Relaxed structures: Sc6Zn5Sn

Films of Sc6Zn5Sn with (010) faces were cut to different thicknesses. Each has the bulk's composition, and bare surfaces. Indices refer to the conventional cell of the ordered crystal (Cmmm). On the cubic axes of the simpler crystal in which Zn and Sn aren't told apart, (010) is of the type {110}. The in-plane lattice was held at the bulk's, and all atoms relaxed.

Sc6Zn5Sn (Cmmm), relaxed in PBEsol:
{"group": "Cmmm", "cell": {"a": 4.719, "b": 14.185, "c": 6.673}, "sites": [["Sc", "4k", 0, 0, 0.2394], ["Sc", "8n", 0, 0.3288, 0.2422], ["Sn", "2c", 0, 0.5, 0.5], ["Zn", "2b", 0, 0.5, 0], ["Zn", "4i", 0, 0.1643, 0], ["Zn", "4j", 0, 0.1723, 0.5]]}

Sc6Zn5Sn (Cmmm), relaxed in r2SCAN+rVV10:
{"group": "Cmmm", "cell": {"a": 4.746, "b": 14.27, "c": 6.707}, "sites": [["Sc", "4k", 0, 0, 0.2395], ["Sc", "8n", 0, 0.3288, 0.2421], ["Sn", "2c", 0, 0.5, 0.5], ["Zn", "2b", 0, 0.5, 0], ["Zn", "4i", 0, 0.1642, 0], ["Zn", "4j", 0, 0.1729, 0.5]]}

The (010) surface of Sc6Zn5Sn (Cmmm), 7.1 Å film, relaxed in r2SCAN:
12
Lattice="6.7301 0 0 0 4.7637 0 0 0 17.8863" pbc="T T F"
Sc 1.634 0 6.497
Sc 5.096 0 6.497
Zn 0 2.382 6.612
Zn 3.365 2.382 6.589
Zn 0 0 8.943
Sn 3.365 0 8.943
Sc 1.607 2.382 8.943
Sc 5.123 2.382 8.943
Zn 0 2.382 11.274
Zn 3.365 2.382 11.298
Sc 1.634 0 11.389
Sc 5.096 0 11.389

The (010) surface of Sc6Zn5Sn (Cmmm), 7.1 Å film, relaxed in PBEsol:
12
Lattice="6.6719 0 0 0 4.7196 0 0 0 17.8863" pbc="T T F"
Sc 1.617 0 6.532
Sc 5.055 0 6.532
Zn 0 2.36 6.632
Zn 3.336 2.36 6.626
Zn 0 0 8.943
Sn 3.336 0 8.943
Sc 1.59 2.36 8.943
Sc 5.082 2.36 8.943
Zn 0 2.36 11.254
Zn 3.336 2.36 11.26
Sc 1.617 0 11.354
Sc 5.055 0 11.354

The (010) surface of Sc6Zn5Sn (Cmmm), 7.1 Å film, relaxed in r2SCAN+rVV10:
12
Lattice="6.706 0 0 0 4.7465 0 0 0 17.8863" pbc="T T F"
Sc 1.628 0 6.496
Sc 5.078 0 6.496
Zn 0 2.373 6.621
Zn 3.353 2.373 6.604
Zn 0 0 8.943
Sn 3.353 0 8.943
Sc 1.6 2.373 8.943
Sc 5.106 2.373 8.943
Zn 0 2.373 11.265
Zn 3.353 2.373 11.282
Sc 1.628 0 11.39
Sc 5.078 0 11.39

The (010) surface of Sc6Zn5Sn (Cmmm), 14.2 Å film, relaxed in r2SCAN:
24
Lattice="6.7301 0 0 0 4.7637 0 0 0 24.978" pbc="T T F"
Sc 1.632 0 6.436
Sc 5.098 0 6.436
Zn 0 2.382 6.602
Zn 3.365 2.382 6.567
Zn 0 0 8.885
Sn 3.365 0 8.884
Sc 1.61 2.382 8.945
Sc 5.12 2.382 8.945
Sc 1.637 0 11.339
Sc 5.093 0 11.339
Zn 0 2.382 11.278
Zn 3.365 2.382 11.387
Zn 3.365 0 13.591
Sc 1.637 2.382 13.639
Sc 5.093 2.382 13.639
Zn 0 0 13.7
Sc 1.61 0 16.033
Sc 5.12 0 16.033
Zn 0 2.382 16.093
Sn 3.365 2.382 16.094
Zn 0 0 18.376
Zn 3.365 0 18.411
Sc 1.632 2.382 18.542
Sc 5.098 2.382 18.542

The (010) surface of Sc6Zn5Sn (Cmmm), 14.2 Å film, relaxed in PBEsol:
24
Lattice="6.6719 0 0 0 4.7196 0 0 0 24.978" pbc="T T F"
Sc 1.614 0 6.507
Sc 5.058 0 6.507
Zn 3.336 2.36 6.643
Zn 0 2.36 6.658
Zn 0 0 8.932
Sn 3.336 0 8.926
Sc 1.594 2.36 8.976
Sc 5.078 2.36 8.976
Zn 0 2.36 11.288
Sc 1.622 0 11.351
Sc 5.05 0 11.351
Zn 3.336 2.36 11.385
Zn 3.336 0 13.593
Sc 1.622 2.36 13.627
Sc 5.05 2.36 13.627
Zn 0 0 13.689
Sc 1.594 0 16.002
Sc 5.078 0 16.002
Zn 0 2.36 16.046
Sn 3.336 2.36 16.052
Zn 0 0 18.32
Zn 3.336 0 18.335
Sc 1.614 2.36 18.471
Sc 5.058 2.36 18.471

The (010) surface of Sc6Zn5Sn (Cmmm), 14.2 Å film, relaxed in r2SCAN+rVV10:
24
Lattice="6.706 0 0 0 4.7465 0 0 0 24.978" pbc="T T F"
Sc 1.626 0 6.441
Sc 5.08 0 6.441
Zn 0 2.373 6.632
Zn 3.353 2.373 6.6
Zn 0 0 8.886
Sn 3.353 0 8.886
Sc 1.604 2.373 8.965
Sc 5.102 2.373 8.965
Sc 1.632 0 11.338
Sc 5.074 0 11.338
Zn 0 2.373 11.291
Zn 3.353 2.373 11.395
Zn 3.353 0 13.583
Sc 1.632 2.373 13.64
Sc 5.074 2.373 13.64
Zn 0 0 13.687
Sc 1.604 0 16.013
Sc 5.102 0 16.013
Zn 0 2.373 16.092
Sn 3.353 2.373 16.092
Zn 0 0 18.346
Zn 3.353 0 18.378
Sc 1.626 2.373 18.537
Sc 5.08 2.373 18.537

The (010) surface of Sc6Zn5Sn (Cmmm), 21.3 Å film, relaxed in r2SCAN:
36
Lattice="6.7301 0 0 0 4.7637 0 0 0 32.0697" pbc="T T F"
Sc 1.634 0 6.403
Sc 5.096 0 6.403
Zn 3.365 2.382 6.526
Zn 0 2.382 6.564
Zn 0 0 8.856
Sn 3.365 0 8.859
Sc 1.611 2.382 8.903
Sc 5.12 2.382 8.903
Zn 0 2.382 11.238
Sc 1.634 0 11.314
Sc 5.096 0 11.314
Zn 3.365 2.382 11.349
Zn 3.365 0 13.556
Sc 1.631 2.382 13.591
Sc 5.099 2.382 13.591
Zn 0 0 13.683
Sc 1.611 0 16.035
Sc 5.119 0 16.035
Zn 0 2.382 16.035
Sn 3.365 2.382 16.035
Zn 0 0 18.387
Zn 3.365 0 18.513
Sc 1.631 2.382 18.478
Sc 5.099 2.382 18.478
Zn 3.365 2.382 20.72
Sc 1.634 0 20.756
Sc 5.096 0 20.756
Zn 0 2.382 20.832
Zn 0 0 23.214
Sn 3.365 0 23.211
Sc 1.611 2.382 23.166
Sc 5.12 2.382 23.166
Zn 0 2.382 25.506
Zn 3.365 2.382 25.544
Sc 1.634 0 25.667
Sc 5.096 0 25.667

The (010) surface of Sc6Zn5Sn (Cmmm), 21.3 Å film, relaxed in PBEsol:
36
Lattice="6.6719 0 0 0 4.7196 0 0 0 32.0697" pbc="T T F"
Sc 1.615 0 6.508
Sc 5.057 0 6.508
Zn 3.336 2.36 6.639
Zn 0 2.36 6.656
Zn 0 0 8.937
Sn 3.336 0 8.935
Sc 1.595 2.36 8.972
Sc 5.077 2.36 8.972
Zn 0 2.36 11.285
Sc 1.621 0 11.361
Sc 5.051 0 11.361
Zn 3.336 2.36 11.383
Zn 3.336 0 13.597
Sc 1.617 2.36 13.616
Sc 5.054 2.36 13.616
Zn 0 0 13.707
Sc 1.596 0 16.035
Sc 5.076 0 16.035
Zn 0 2.36 16.035
Sn 3.336 2.36 16.035
Zn 0 0 18.363
Zn 3.336 0 18.472
Sc 1.617 2.36 18.454
Sc 5.054 2.36 18.454
Sc 1.621 0 20.708
Sc 5.051 0 20.708
Zn 3.336 2.36 20.686
Zn 0 2.36 20.785
Zn 0 0 23.133
Sn 3.336 0 23.135
Sc 1.595 2.36 23.098
Sc 5.077 2.36 23.098
Zn 0 2.36 25.413
Zn 3.336 2.36 25.431
Sc 1.615 0 25.562
Sc 5.057 0 25.562

The (010) surface of Sc6Zn5Sn (Cmmm), 21.3 Å film, relaxed in r2SCAN+rVV10:
36
Lattice="6.706 0 0 0 4.7465 0 0 0 32.0697" pbc="T T F"
Sc 1.629 0 6.425
Sc 5.077 0 6.425
Zn 0 2.373 6.606
Zn 3.353 2.373 6.571
Zn 0 0 8.875
Sn 3.353 0 8.879
Sc 1.605 2.373 8.935
Sc 5.101 2.373 8.935
Sc 1.628 0 11.33
Sc 5.078 0 11.33
Zn 0 2.373 11.26
Zn 3.353 2.373 11.366
Zn 3.353 0 13.569
Sc 1.626 2.373 13.601
Sc 5.08 2.373 13.601
Zn 0 0 13.691
Sc 1.605 0 16.035
Sc 5.101 0 16.035
Zn 0 2.373 16.035
Sn 3.353 2.373 16.035
Zn 0 0 18.378
Zn 3.353 0 18.501
Sc 1.626 2.373 18.469
Sc 5.08 2.373 18.469
Sc 1.628 0 20.74
Sc 5.078 0 20.74
Zn 3.353 2.373 20.703
Zn 0 2.373 20.81
Sc 1.605 2.373 23.135
Sc 5.101 2.373 23.135
Zn 0 0 23.195
Sn 3.353 0 23.19
Zn 0 2.373 25.464
Zn 3.353 2.373 25.499
Sc 1.629 0 25.644
Sc 5.077 0 25.644
